Computed properties of Li4MgHg3 (Im-3m)

Li4MgHg3 was built from LiHg (Pm-3m) by replacing 25% of the Hg by Mg in an ordered pattern.

PBE: plane-wave DFT, gave the structure
MACE-MPA-0: machine-learned potential, relaxed for itself
r2SCAN: meta-GGA DFT, relaxed for itself

Computing times, on virtual CPUs of a shared Intel Xeon (Granite Rapids) server
Method | k-points | One run
PBE | 8×8×8 | 25 s on 1 CPU
r2SCAN | 8×8×8 | 19 s on 1 CPU
MACE-MPA-0 | n/a | under 1 s on 1 CPU
One run is the wall time to compute the 8-atom cell from scratch, at fixed geometry with those k-points, plus any analysis of its bands, orbitals and charges, which differs between methods.

The density of states is a broadened average over interpolated bands, and can be 20% or more from the value at the Fermi level itself.

{"space_group": "Im-3m (No. 229)", "abc_angstrom": [6.661, 6.661, 6.661], "angles": [90, 90, 90], "sites": [["Li", "8c", 0.25, 0.25, 0.25], ["Mg", "2a", 0, 0, 0], ["Hg", "6b", 0, 0, 0.5]]}

Formation energy (eV/atom): PBE gives −0.314, MACE-MPA-0 gives −0.305, r2SCAN gives −0.305
Volume per atom (Å³): PBE gives 18.47, MACE-MPA-0 gives 18.34, r2SCAN gives 17.87
Bulk modulus (GPa): PBE gives 31, MACE-MPA-0 gives 28, r2SCAN gives 35
Density of states within 0.4 eV of E_F (states/eV per atom): PBE gives 0.35, r2SCAN gives 0.32
Shear modulus (GPa): PBE gives 16, MACE-MPA-0 gives 16, r2SCAN gives 17
Debye temperature from elasticity (K): PBE gives 187, MACE-MPA-0 gives 185, r2SCAN gives 191

It has no band gap in PBE.

At 0 K, PBE finds no imaginary vibration at the zone centre. Its PBE energy of mixing from LiHg and LiMg in the Pm-3m structure is −12 meV/atom.